Relaxed structures from a DFT study of Ta on Zn's site in ZnTe (F-43m)

They can include metastable forms and reference structures, such as a clean host or a free molecule. Learned potentials proposed many of the starting structures, and made any amorphous part.

A periodic cell (TaTe27Zn26, charge +1, net moment 2 μB), relaxed in DD-RSH-CAM:
54
Lattice="9.1221 0 -9.1221 0 9.1221 -9.1221 9.1221 9.1221 0" pbc="T T T"
Te 10.66 10.673 -16.708
Te 13.683 13.674 -16.711
Te 16.665 16.673 -16.665
Te 10.646 7.603 -13.675
Te 7.609 10.636 -13.67
Te 13.681 10.667 -13.683
Te 10.656 13.674 -13.682
Te 16.712 13.675 -13.684
Te 13.682 16.72 -13.683
Zn 6.09 6.094 -12.153
Zn 9.123 9.123 -12.15
Zn 12.151 12.157 -12.148
Te 16.7 10.681 -10.663
Te 13.681 13.674 -10.652
Te 10.703 16.673 -10.697
Te 10.643 4.571 -10.642
Te 7.602 7.594 -10.64
Te 13.674 7.602 -10.646
Te 4.574 10.636 -10.635
Te 10.639 10.63 -10.64
Te 7.606 13.667 -10.638
Zn 6.047 3.083 -9.077
Zn 3.08 6.05 -9.077
Zn 9.122 6.094 -9.12
Zn 6.093 9.123 -9.12
Zn 12.151 9.122 -9.121
Zn 9.122 12.151 -9.121
Ta 9.117 18.204 -9.128
Te 7.601 4.571 -7.598
Te 4.569 7.602 -7.596
Te 10.639 7.594 -7.603
Te 7.603 10.63 -7.603
Te 13.668 10.635 -7.608
Te 10.636 13.666 -7.606
Zn 3.042 3.045 -6.076
Zn 6.076 6.081 -6.072
Zn 12.155 6.095 -6.088
Zn 9.122 9.123 -6.091
Zn 6.094 12.157 -6.092
Zn 6.045 0.054 -6.043
Zn 9.085 3.081 -6.047
Zn 0.041 6.051 -6.043
Zn 3.074 9.103 -6.048
Te 4.559 4.55 -4.561
Te 7.597 7.602 -4.566
Te 10.633 10.635 -4.572
Zn 3.08 0.053 -3.076
Zn 0.041 3.083 -3.073
Zn 9.085 6.049 -3.076
Zn 6.048 9.103 -3.072
Zn 6.08 3.046 -3.043
Zn 3.047 6.081 -3.046
Zn 3.075 3.082 -0.039
Zn 6.044 6.05 -0.039

A periodic cell (TaTe27Zn26, charge +3), relaxed in HSE06:
54
Lattice="9.1221 0 -9.1221 0 9.1221 -9.1221 9.1221 9.1221 0" pbc="T T T"
Te 10.59 10.606 -16.782
Te 13.682 13.681 -16.693
Te 16.693 16.714 -16.691
Te 10.638 7.609 -13.655
Te 13.684 10.682 -13.682
Te 10.674 13.681 -13.683
Te 16.694 13.681 -13.681
Te 13.683 16.705 -13.683
Te 7.616 10.63 -13.648
Zn 6.102 6.113 -12.141
Zn 9.128 9.121 -12.12
Zn 12.139 12.149 -12.133
Te 13.684 13.681 -10.67
Te 10.681 16.714 -10.668
Te 10.631 4.588 -10.632
Te 7.604 7.602 -10.639
Te 13.658 7.606 -10.639
Te 4.597 10.63 -10.628
Te 10.64 10.638 -10.639
Te 16.759 10.626 -10.6
Te 7.614 13.655 -10.631
Zn 9.123 6.127 -9.121
Zn 6.123 9.121 -9.114
Zn 12.125 9.118 -9.128
Zn 9.122 12.129 -9.121
Ta 9.112 18.167 -9.133
Zn 5.981 3.143 -9
Zn 3.131 6 -9.011
Te 7.612 4.588 -7.612
Te 4.588 7.608 -7.604
Te 10.64 7.602 -7.604
Te 7.605 10.638 -7.604
Te 13.646 10.629 -7.616
Te 10.629 13.654 -7.613
Zn 3.045 3.058 -6.074
Zn 6.069 6.074 -6.065
Zn 12.144 6.114 -6.1
Zn 9.115 9.118 -6.119
Zn 6.11 12.149 -6.106
Zn 5.986 0.132 -5.985
Zn 9.002 3.148 -5.977
Zn 0.107 6 -5.989
Zn 3.133 9.027 -5.987
Te 4.56 4.552 -4.562
Te 7.606 7.606 -4.585
Te 10.626 10.628 -4.596
Zn 3.139 0.133 -3.137
Zn 0.119 3.143 -3.138
Zn 9.024 6.002 -3.124
Zn 3.055 6.074 -3.053
Zn 5.994 9.029 -3.127
Zn 6.077 3.06 -3.046
Zn 3.143 3.147 -0.119
Zn 5.996 6.001 -0.102

A periodic cell (TaTe27Zn26, charge +2, atomic moments summing to 0.7 μB), relaxed in HSE06:
54
Lattice="9.1221 0 -9.1221 0 9.1221 -9.1221 9.1221 9.1221 0" pbc="T T T"
Te 10.643 10.633 -16.751
Te 13.667 13.668 -16.711
Te 16.641 16.686 -16.706
Te 10.637 7.608 -13.672
Te 7.618 10.633 -13.662
Te 13.682 10.669 -13.683
Te 10.672 13.682 -13.676
Te 16.696 13.681 -13.687
Te 13.684 16.713 -13.684
Zn 6.092 6.105 -12.142
Zn 9.129 9.122 -12.134
Zn 12.154 12.153 -12.134
Te 10.731 16.693 -10.656
Te 10.635 4.583 -10.641
Te 7.604 7.603 -10.639
Te 13.658 7.604 -10.646
Te 4.59 10.643 -10.64
Te 10.641 10.638 -10.637
Te 16.714 10.648 -10.627
Te 7.61 13.667 -10.637
Te 13.694 13.674 -10.65
Zn 9.123 6.113 -9.12
Zn 6.104 9.126 -9.121
Zn 12.143 9.126 -9.12
Zn 9.122 12.144 -9.121
Ta 9.113 18.174 -9.129
Zn 6.036 3.095 -9.042
Zn 3.117 6.022 -9.039
Te 7.609 4.581 -7.602
Te 4.588 7.606 -7.594
Te 10.64 7.603 -7.604
Te 7.603 10.638 -7.606
Te 13.655 10.642 -7.603
Te 10.632 13.664 -7.607
Zn 3.036 3.057 -6.067
Zn 6.079 6.079 -6.062
Zn 12.153 6.106 -6.098
Zn 9.116 9.121 -6.107
Zn 6.094 12.153 -6.104
Zn 6.019 0.092 -6.018
Zn 9.045 3.119 -6.007
Zn 0.069 6.03 -6.021
Zn 3.095 9.07 -6.027
Te 4.56 4.555 -4.561
Te 7.607 7.607 -4.569
Te 10.627 10.632 -4.583
Zn 3.108 0.094 -3.103
Zn 0.082 3.118 -3.111
Zn 6.087 3.059 -3.053
Zn 9.06 6.035 -3.092
Zn 3.047 6.08 -3.055
Zn 6.027 9.07 -3.092
Zn 3.084 3.092 -0.077
Zn 6.005 6.018 -0.073

A periodic cell (TaTe27Zn26, charge +1, atomic moments summing to 1.4 μB), relaxed in HSE06:
54
Lattice="9.1221 0 -9.1221 0 9.1221 -9.1221 9.1221 9.1221 0" pbc="T T T"
Te 10.668 10.673 -16.699
Te 13.678 13.676 -16.714
Te 16.664 16.663 -16.666
Te 10.643 7.604 -13.674
Te 7.604 10.64 -13.673
Te 13.682 10.662 -13.683
Te 10.653 13.677 -13.687
Te 16.714 13.677 -13.679
Te 13.683 16.716 -13.683
Zn 6.091 6.097 -12.152
Zn 9.123 9.129 -12.15
Zn 12.152 12.162 -12.15
Te 16.692 10.678 -10.671
Te 13.687 13.677 -10.65
Te 10.703 16.662 -10.697
Te 10.641 4.573 -10.641
Te 7.603 7.603 -10.64
Te 13.673 7.604 -10.643
Te 4.572 10.64 -10.639
Te 10.64 10.639 -10.64
Te 7.604 13.672 -10.641
Zn 6.051 3.081 -9.078
Zn 3.086 6.046 -9.077
Zn 9.123 6.1 -9.12
Zn 6.093 9.129 -9.121
Zn 12.153 9.129 -9.12
Zn 9.123 12.159 -9.12
Ta 9.117 18.195 -9.126
Te 7.603 4.572 -7.601
Te 4.571 7.605 -7.6
Te 10.641 7.603 -7.603
Te 7.604 10.639 -7.603
Te 13.672 10.64 -7.603
Te 10.64 13.672 -7.603
Zn 3.045 3.05 -6.075
Zn 6.077 6.085 -6.073
Zn 12.155 6.097 -6.089
Zn 9.124 9.129 -6.09
Zn 6.094 12.162 -6.091
Zn 6.044 0.048 -6.042
Zn 9.083 3.079 -6.049
Zn 0.041 6.047 -6.037
Zn 3.076 9.098 -6.046
Te 4.561 4.559 -4.561
Te 7.602 7.604 -4.569
Te 10.639 10.639 -4.569
Zn 3.08 0.048 -3.076
Zn 0.042 3.081 -3.07
Zn 9.084 6.047 -3.082
Zn 6.046 9.098 -3.075
Zn 6.079 3.051 -3.043
Zn 3.047 6.085 -3.045
Zn 3.072 3.079 -0.04
Zn 6.038 6.046 -0.04

A periodic cell (TaTe27Zn26, atomic moments summing to 1.8 μB), relaxed in HSE06:
54
Lattice="9.1221 0 -9.1221 0 9.1221 -9.1221 9.1221 9.1221 0" pbc="T T T"
Te 13.689 13.691 -16.718
Te 16.718 16.711 -16.746
Te 10.797 10.731 -16.563
Zn 18.234 15.207 -15.208
Zn 15.203 18.233 -15.209
Te 10.63 7.582 -13.673
Te 7.594 10.628 -13.684
Te 13.682 10.655 -13.683
Te 10.65 13.69 -13.677
Te 16.717 13.683 -13.686
Te 13.682 16.724 -13.683
Zn 6.082 6.087 -12.161
Zn 9.124 9.129 -12.157
Zn 12.159 12.166 -12.158
Zn 12.156 18.233 -12.164
Te 16.646 10.626 -10.723
Te 10.618 16.708 -10.651
Te 10.629 4.543 -10.641
Te 7.601 7.599 -10.641
Te 13.67 7.59 -10.645
Te 4.558 10.629 -10.649
Te 10.64 10.64 -10.64
Te 7.597 13.677 -10.646
Te 13.68 13.683 -10.646
Ta 9.19 0.145 -9.057
Zn 9.123 6.087 -9.12
Zn 6.084 9.13 -9.119
Zn 12.164 9.128 -9.122
Zn 9.122 12.173 -9.121
Zn 15.19 12.163 -9.134
Zn 12.156 15.208 -9.131
Te 7.601 4.544 -7.616
Te 4.567 7.585 -7.613
Te 10.641 7.6 -7.603
Te 7.603 10.64 -7.604
Te 13.683 10.637 -7.601
Te 10.641 13.683 -7.603
Zn 3.039 3.044 -6.083
Zn 6.084 6.071 -6.09
Zn 12.161 6.089 -6.083
Zn 9.121 9.128 -6.08
Zn 6.084 12.166 -6.085
Zn 9.097 3.077 -6.037
Zn 3.102 9.054 -6.014
Te 4.559 4.553 -4.562
Te 7.598 7.589 -4.575
Te 10.643 10.636 -4.562
Zn 9.109 6.077 -3.052
Zn 6.032 9.084 -3.091
Zn 9.113 12.166 -3.057
Zn 6.08 3.039 -3.041
Zn 3.034 6.069 -3.034
Zn 3.082 3.074 -0.019
Zn 6.073 6.079 -0.01

A periodic cell (TaTe27Zn26, charge -1, atomic moments summing to 1.3 μB), relaxed in HSE06:
54
Lattice="9.1221 0 -9.1221 0 9.1221 -9.1221 9.1221 9.1221 0" pbc="T T T"
Te 10.581 10.552 -16.788
Te 16.645 16.703 -16.801
Te 13.621 13.562 -16.677
Zn 12.217 9.241 -15.151
Zn 18.208 15.266 -15.247
Zn 15.112 12.047 -15.108
Te 16.683 13.719 -13.761
Te 10.632 7.624 -13.727
Te 7.584 10.64 -13.698
Te 10.697 13.561 -13.749
Te 13.654 16.732 -13.718
Te 13.831 10.437 -13.538
Zn 12.266 12.048 -12.254
Zn 9.137 3.168 -12.219
Zn 12.164 6.121 -12.191
Zn 9.13 9.134 -12.176
Zn 15.184 15.213 -12.188
Te 16.435 10.914 -10.939
Te 10.65 4.6 -10.655
Te 7.582 7.609 -10.666
Te 4.549 10.64 -10.664
Te 10.643 10.653 -10.656
Te 7.587 13.722 -10.661
Te 13.614 13.72 -10.685
Te 10.572 16.703 -10.724
Te 13.659 7.581 -10.638
Ta 17.947 9.264 -9.427
Zn 12.126 15.267 -9.161
Zn 12.106 3.009 -9.144
Zn 6.035 3.167 -9.113
Zn 15.052 5.999 -9.074
Zn 9.115 6.117 -9.134
Zn 6.074 9.134 -9.12
Zn 12.173 9.132 -9.139
Zn 9.1 12.183 -9.148
Te 7.596 4.6 -7.597
Te 4.523 7.626 -7.615
Te 10.641 7.617 -7.609
Te 7.592 10.653 -7.605
Te 13.68 10.671 -7.623
Te 10.618 13.716 -7.632
Zn 9.104 3.01 -6.14
Zn 6.058 6.122 -6.083
Zn 12.14 6.059 -6.108
Zn 9.112 9.133 -6.078
Zn 15.192 9.124 -6.106
Zn 12.137 12.186 -6.113
Te 4.543 4.564 -4.584
Te 7.617 7.578 -4.592
Te 10.627 10.67 -4.569
Zn 9.178 5.996 -3.196
Zn 12.144 9.124 -3.057
Zn 6.078 3.069 -3.048
Zn 7.163 8.084 -1.968

A periodic cell (TaTe27Zn26, charge -2, atomic moments summing to 1.8 μB), relaxed in HSE06:
54
Lattice="9.1221 0 -9.1221 0 9.1221 -9.1221 9.1221 9.1221 0" pbc="T T T"
Te 10.523 10.568 -16.847
Te 16.696 16.672 -16.759
Te 13.635 13.594 -16.683
Zn 12.147 9.305 -15.221
Zn 18.215 15.228 -15.224
Zn 15.223 18.223 -15.238
Zn 15.096 12.061 -15.106
Te 10.634 7.632 -13.741
Te 7.592 10.656 -13.71
Te 10.691 13.591 -13.736
Te 16.683 13.703 -13.748
Te 13.662 16.747 -13.706
Te 13.792 10.434 -13.58
Zn 12.267 12.061 -12.273
Zn 9.108 3.154 -12.164
Zn 12.144 6.129 -12.188
Zn 9.128 9.137 -12.188
Zn 15.182 15.2 -12.189
Zn 12.13 18.224 -12.145
Te 16.407 10.911 -10.976
Te 7.58 7.614 -10.669
Te 4.537 10.655 -10.654
Te 10.643 10.66 -10.664
Te 7.587 13.719 -10.66
Te 13.626 13.702 -10.684
Te 10.608 16.674 -10.671
Te 10.647 4.601 -10.649
Te 13.63 7.578 -10.633
Ta 17.917 9.204 -9.448
Zn 12.148 15.229 -9.155
Zn 12.089 3.023 -9.101
Zn 6.089 3.145 -9.146
Zn 15.092 6.044 -9.072
Zn 9.117 6.121 -9.131
Zn 6.061 9.136 -9.12
Zn 12.175 9.144 -9.137
Zn 9.101 12.186 -9.147
Te 7.599 4.597 -7.604
Te 4.509 7.633 -7.612
Te 10.645 7.629 -7.606
Te 7.585 10.659 -7.605
Te 13.707 10.666 -7.625
Te 10.636 13.688 -7.614
Zn 9.146 3.022 -6.158
Zn 6.06 6.125 -6.106
Zn 12.152 6.069 -6.097
Zn 9.116 9.145 -6.077
Zn 12.155 12.152 -6.095
Te 4.544 4.572 -4.581
Te 7.624 7.571 -4.625
Te 10.625 10.667 -4.541
Zn 9.18 6.04 -3.155
Zn 6.079 3.067 -3.045
Zn 7.144 8.066 -1.993

A periodic cell (TaTe27Zn26, charge -3, atomic moments summing to 1.3 μB), relaxed in HSE06:
54
Lattice="9.1221 0 -9.1221 0 9.1221 -9.1221 9.1221 9.1221 0" pbc="T T T"
Zn 15.144 15.194 -18.167
Te 10.499 10.591 -16.869
Te 16.792 16.747 -16.856
Te 13.652 13.621 -16.676
Zn 12.109 9.297 -15.259
Zn 18.18 15.227 -15.278
Zn 15.283 18.141 -15.259
Zn 12.173 15.211 -15.198
Zn 15.104 12.081 -15.095
Te 10.619 7.619 -13.754
Te 7.59 10.66 -13.712
Te 10.7 13.617 -13.718
Te 16.704 13.707 -13.737
Te 13.674 16.767 -13.689
Te 13.749 10.442 -13.622
Zn 12.281 12.081 -12.261
Zn 12.136 6.128 -12.19
Zn 9.131 9.143 -12.197
Zn 9.206 15.188 -12.229
Zn 15.178 15.184 -12.19
Zn 9.126 3.096 -12.146
Zn 12.102 18.142 -12.082
Te 16.298 10.924 -11.096
Te 7.58 7.619 -10.668
Te 4.536 10.659 -10.66
Te 10.652 10.656 -10.66
Te 7.595 13.718 -10.653
Te 13.643 13.7 -10.657
Te 10.643 4.594 -10.648
Te 13.629 7.558 -10.623
Te 10.504 16.747 -10.575
Ta 17.846 9.364 -9.517
Zn 12.093 15.227 -9.196
Zn 12.108 3.03 -9.091
Zn 6.118 3.074 -9.13
Zn 9.118 6.121 -9.129
Zn 6.05 9.143 -9.116
Zn 12.191 9.14 -9.13
Zn 9.112 12.188 -9.136
Te 7.599 4.591 -7.609
Te 4.492 7.621 -7.629
Te 10.649 7.629 -7.601
Te 13.735 10.634 -7.606
Te 7.587 10.656 -7.596
Te 10.657 13.662 -7.592
Zn 9.155 3.033 -6.141
Zn 6.053 6.123 -6.117
Zn 9.12 9.142 -6.059
Zn 12.166 12.09 -6.082
Te 4.539 4.565 -4.586
Te 7.633 7.547 -4.63
Te 10.641 10.636 -4.514
Zn 6.083 3.07 -3.043
Zn 7.149 8.056 -1.996

A periodic cell (TaTe27Zn26, charge -2, atomic moments summing to 0.7 μB), relaxed in HSE06:
54
Lattice="9.1221 0 -9.1221 0 9.1221 -9.1221 9.1221 9.1221 0" pbc="T T T"
Zn 15.102 15.147 -18.162
Te 16.721 16.75 -16.859
Te 10.543 10.584 -16.82
Te 13.634 13.581 -16.67
Zn 18.178 15.261 -15.288
Zn 12.168 9.257 -15.201
Zn 15.241 18.17 -15.245
Zn 15.117 12.059 -15.096
Te 16.699 13.718 -13.752
Te 10.616 7.62 -13.746
Te 7.579 10.647 -13.706
Te 10.713 13.571 -13.733
Te 13.664 16.74 -13.698
Te 13.8 10.427 -13.576
Zn 9.22 15.134 -12.272
Zn 9.151 3.132 -12.2
Zn 12.156 6.14 -12.191
Zn 9.129 9.143 -12.188
Zn 12.286 12.053 -12.243
Zn 15.183 15.192 -12.183
Zn 12.117 18.17 -12.122
Te 16.352 10.945 -11.032
Te 10.651 4.606 -10.656
Te 7.58 7.616 -10.666
Te 4.543 10.645 -10.67
Te 10.65 10.647 -10.653
Te 7.596 13.722 -10.655
Te 13.631 13.709 -10.66
Te 13.665 7.568 -10.629
Te 10.501 16.749 -10.643
Ta 17.872 9.372 -9.492
Zn 12.081 15.256 -9.201
Zn 12.114 3.018 -9.131
Zn 6.06 3.113 -9.095
Zn 9.113 6.12 -9.132
Zn 6.058 9.141 -9.117
Zn 12.19 9.128 -9.133
Zn 9.109 12.185 -9.138
Te 7.59 4.604 -7.597
Te 4.497 7.619 -7.633
Te 10.648 7.615 -7.603
Te 7.593 10.649 -7.599
Te 13.699 10.646 -7.599
Te 10.636 13.691 -7.61
Zn 9.114 3.026 -6.131
Zn 6.041 6.128 -6.098
Zn 12.158 6.069 -6.089
Zn 9.119 9.134 -6.064
Zn 12.148 12.142 -6.093
Te 4.537 4.567 -4.581
Te 7.638 7.541 -4.609
Te 10.641 10.646 -4.541
Zn 6.083 3.075 -3.045
Zn 7.179 8.088 -2

A periodic cell (TaTe27Zn26, charge +3), relaxed in DD-RSH-CAM:
54
Lattice="9.1221 0 -9.1221 0 9.1221 -9.1221 9.1221 9.1221 0" pbc="T T T"
Te 10.598 10.572 -16.802
Te 13.68 13.671 -16.72
Te 16.706 16.708 -16.716
Te 10.69 7.654 -13.652
Te 7.562 10.56 -13.66
Te 10.645 13.656 -13.699
Te 16.733 13.676 -13.691
Te 13.687 16.706 -13.691
Te 13.735 10.702 -13.643
Zn 6.095 6.083 -12.163
Zn 12.156 12.16 -12.154
Zn 9.121 9.113 -12.149
Te 10.634 10.64 -10.656
Te 7.611 13.685 -10.655
Te 13.693 13.672 -10.652
Te 10.694 16.686 -10.689
Te 10.632 4.638 -10.638
Te 7.598 7.585 -10.647
Te 13.604 7.6 -10.642
Te 16.784 10.584 -10.598
Te 4.603 10.676 -10.591
Zn 9.114 6.093 -9.114
Zn 6.101 9.126 -9.125
Zn 12.124 9.109 -9.133
Zn 9.127 12.163 -9.123
Ta 9.139 18.132 -9.149
Zn 5.956 3.067 -8.995
Zn 3.186 6.065 -8.978
Te 7.613 4.52 -7.615
Te 4.62 7.645 -7.571
Te 10.636 7.58 -7.596
Te 7.619 10.639 -7.61
Te 13.588 10.62 -7.643
Te 10.649 13.688 -7.611
Zn 5.931 0.141 -6.075
Zn 3.036 3.046 -6.075
Zn 6.087 6.067 -6.08
Zn 12.16 6.082 -6.085
Zn 9.132 9.127 -6.09
Zn 6.097 12.16 -6.098
Zn 3.184 9.099 -5.957
Zn 8.975 3.052 -5.94
Zn 0.15 6.065 -5.942
Te 4.567 4.542 -4.572
Te 7.562 7.644 -4.609
Te 10.647 10.625 -4.548
Zn 8.979 6.061 -3.188
Zn 3.188 0.141 -3.06
Zn 0.143 3.171 -3.067
Zn 3.05 6.073 -3.06
Zn 5.955 8.989 -3.063
Zn 6.087 3.043 -3.049
Zn 3.06 3.176 -0.138
Zn 5.953 6.051 -0.138

A periodic cell (TaTe27Zn26, charge +2, atomic moments summing to 0.7 μB), relaxed in DD-RSH-CAM:
54
Lattice="9.1221 0 -9.1221 0 9.1221 -9.1221 9.1221 9.1221 0" pbc="T T T"
Te 10.57 10.631 -16.761
Te 16.588 16.711 -16.75
Te 13.64 13.623 -16.675
Te 10.636 7.606 -13.705
Te 7.556 10.582 -13.656
Te 13.689 10.658 -13.686
Te 10.649 13.67 -13.688
Te 16.731 13.681 -13.69
Te 13.682 16.721 -13.697
Zn 6.087 6.085 -12.168
Zn 9.127 9.121 -12.159
Zn 12.161 12.162 -12.161
Te 7.606 7.591 -10.653
Te 13.692 7.603 -10.651
Te 10.646 10.64 -10.658
Te 16.797 10.663 -10.651
Te 13.7 13.679 -10.656
Te 10.696 4.613 -10.594
Te 4.561 10.631 -10.64
Te 7.607 13.679 -10.642
Te 10.752 16.666 -10.598
Zn 6.086 3.055 -9.12
Zn 9.119 6.094 -9.117
Zn 6.097 9.129 -9.131
Zn 12.158 9.115 -9.132
Zn 9.126 12.161 -9.127
Ta 9.102 18.147 -9.139
Zn 3.188 6.063 -8.978
Te 13.636 10.689 -7.675
Te 7.614 4.55 -7.607
Te 10.651 7.603 -7.607
Te 4.62 7.656 -7.563
Te 7.615 10.645 -7.611
Te 10.641 13.692 -7.616
Zn 3.037 3.05 -6.079
Zn 0.012 6.077 -6.08
Zn 6.088 6.08 -6.077
Zn 12.156 6.092 -6.083
Zn 3.049 9.117 -6.071
Zn 9.126 9.125 -6.091
Zn 15.054 9.267 -6.081
Zn 6.098 12.155 -6.08
Zn 8.98 3.056 -5.944
Te 4.569 4.555 -4.574
Te 7.626 7.607 -4.557
Te 10.644 10.638 -4.564
Zn 3.055 0.022 -3.059
Zn 0.158 3.187 -3.059
Zn 3.053 6.089 -3.052
Zn 9.115 6.073 -3.052
Zn 6.076 9.113 -3.056
Zn 6.08 3.047 -3.04
Zn 3.051 3.039 -0.015
Zn 5.945 5.946 -0.028

A periodic cell (TaTe27Zn26, charge +1, atomic moments summing to 1.4 μB), relaxed in DD-RSH-CAM:
54
Lattice="9.1221 0 -9.1221 0 9.1221 -9.1221 9.1221 9.1221 0" pbc="T T T"
Te 10.662 10.667 -16.709
Te 13.682 13.68 -16.716
Te 16.686 16.69 -16.685
Te 10.639 7.605 -13.683
Te 7.607 10.639 -13.683
Te 13.681 10.655 -13.682
Te 10.65 13.682 -13.682
Te 16.718 13.682 -13.68
Te 13.682 16.723 -13.682
Zn 6.083 6.088 -12.159
Zn 9.123 9.125 -12.157
Zn 12.161 12.166 -12.157
Te 16.709 10.668 -10.659
Te 10.682 16.69 -10.677
Te 10.639 4.564 -10.639
Te 7.603 7.6 -10.642
Te 13.684 7.605 -10.639
Te 4.562 10.64 -10.638
Te 10.643 10.643 -10.641
Te 7.605 13.686 -10.636
Te 13.684 13.682 -10.644
Zn 6.071 3.051 -9.109
Zn 3.052 6.071 -9.104
Zn 9.123 6.088 -9.12
Zn 6.085 9.123 -9.123
Zn 12.161 9.124 -9.122
Zn 9.121 12.165 -9.122
Ta 9.121 18.215 -9.122
Te 7.604 4.561 -7.603
Te 4.562 7.605 -7.601
Te 10.643 7.602 -7.601
Te 7.601 10.642 -7.602
Te 13.682 10.639 -7.604
Te 10.636 13.684 -7.604
Zn 6.07 0.014 -6.07
Zn 3.041 3.045 -6.079
Zn 9.113 3.054 -6.071
Zn 0.011 6.072 -6.069
Zn 6.082 6.083 -6.078
Zn 12.16 6.088 -6.084
Zn 3.051 9.114 -6.07
Zn 9.123 9.124 -6.085
Zn 6.085 12.164 -6.082
Te 4.561 4.56 -4.56
Te 7.604 7.607 -4.558
Te 10.637 10.638 -4.56
Zn 3.053 0.018 -3.052
Zn 0.016 3.056 -3.053
Zn 9.109 6.072 -3.051
Zn 6.082 3.045 -3.04
Zn 3.042 6.083 -3.042
Zn 6.07 9.116 -3.049
Zn 3.053 3.056 -0.015
Zn 6.07 6.073 -0.009

A periodic cell (TaTe27Zn26, atomic moments summing to 1.9 μB), relaxed in DD-RSH-CAM:
54
Lattice="9.1221 0 -9.1221 0 9.1221 -9.1221 9.1221 9.1221 0" pbc="T T T"
Ta 9.221 9.276 -18.161
Te 16.727 16.728 -16.76
Te 13.685 13.688 -16.73
Te 10.825 10.701 -16.541
Te 7.596 10.635 -13.694
Te 13.682 10.64 -13.681
Te 10.64 13.685 -13.692
Te 16.712 13.678 -13.691
Te 13.679 16.729 -13.694
Te 10.594 7.554 -13.65
Zn 9.121 9.128 -12.159
Zn 12.162 12.166 -12.167
Zn 15.198 15.206 -12.166
Te 13.678 7.599 -10.653
Te 4.555 10.639 -10.651
Te 16.674 10.64 -10.693
Te 7.596 13.682 -10.654
Te 13.678 13.683 -10.651
Te 10.616 16.725 -10.654
Te 10.633 4.546 -10.643
Te 7.591 7.6 -10.647
Te 10.637 10.646 -10.65
Zn 6.077 3.05 -9.124
Zn 9.122 6.085 -9.124
Zn 6.079 9.127 -9.122
Zn 12.161 9.126 -9.128
Zn 9.117 12.168 -9.123
Zn 12.158 15.207 -9.132
Te 7.603 4.555 -7.612
Te 4.553 7.591 -7.606
Te 10.638 7.603 -7.61
Te 7.595 10.642 -7.612
Te 13.681 10.641 -7.613
Te 10.639 13.683 -7.61
Zn 3.044 3.042 -6.082
Zn 9.112 3.047 -6.078
Zn 6.083 6.084 -6.083
Zn 12.161 6.083 -6.086
Zn 9.117 9.127 -6.086
Zn 15.202 9.118 -6.088
Zn 6.078 12.162 -6.085
Zn 9.113 15.201 -6.087
Zn 3.063 8.993 -5.951
Te 4.557 4.56 -4.569
Te 7.6 7.599 -4.57
Te 10.639 10.639 -4.57
Zn 6.072 9.117 -3.054
Zn 6.079 3.04 -3.044
Zn 3.038 6.08 -3.041
Zn 9.121 6.08 -3.048
Zn 12.163 9.122 -3.043
Zn 9.118 12.164 -3.049
Zn 3.051 3.051 -0.008
Zn 6.078 6.081 -0.006

A periodic cell (TaTe27Zn26, charge -1, atomic moments summing to 1.3 μB), relaxed in DD-RSH-CAM:
54
Lattice="9.1221 0 -9.1221 0 9.1221 -9.1221 9.1221 9.1221 0" pbc="T T T"
Te 10.595 10.582 -16.774
Te 16.66 16.696 -16.813
Te 13.61 13.609 -16.679
Zn 9.119 6.109 -15.218
Zn 12.297 9.269 -15.195
Zn 15.054 12.017 -15.188
Te 10.693 13.607 -13.757
Te 16.631 13.72 -13.815
Te 10.664 7.645 -13.739
Te 7.593 10.645 -13.693
Te 13.671 16.75 -13.695
Te 13.854 10.444 -13.517
Zn 9.116 3.194 -12.303
Zn 12.178 12.015 -12.311
Zn 12.16 6.098 -12.169
Zn 9.127 9.122 -12.173
Zn 15.201 15.204 -12.168
Te 16.462 10.975 -10.902
Te 10.636 4.58 -10.669
Te 7.594 7.601 -10.659
Te 4.551 10.644 -10.651
Te 10.63 10.648 -10.655
Te 7.59 13.688 -10.656
Te 13.557 13.717 -10.741
Te 10.557 16.695 -10.703
Te 13.661 7.597 -10.645
Ta 17.963 9.291 -9.401
Zn 12.145 3.036 -9.129
Zn 5.937 3.195 -9.125
Zn 15.062 5.957 -9.122
Zn 3.03 6.101 -9.131
Zn 9.121 6.085 -9.125
Zn 6.079 9.124 -9.125
Zn 12.163 9.126 -9.129
Zn 9.121 12.17 -9.127
Te 7.579 4.578 -7.609
Te 4.548 7.61 -7.621
Te 10.634 7.615 -7.611
Te 7.59 10.649 -7.614
Te 13.676 10.66 -7.614
Te 10.637 13.693 -7.609
Zn 9.116 3.038 -6.096
Zn 6.078 6.093 -6.08
Zn 12.159 6.096 -6.086
Zn 9.117 9.125 -6.08
Zn 15.208 9.121 -6.093
Zn 12.158 12.166 -6.084
Te 4.551 4.564 -4.569
Te 7.601 7.596 -4.583
Te 10.627 10.661 -4.566
Zn 9.128 5.955 -3.186
Zn 6.078 3.043 -3.044
Zn 12.151 9.12 -3.038
Zn 7.145 8.203 -1.975
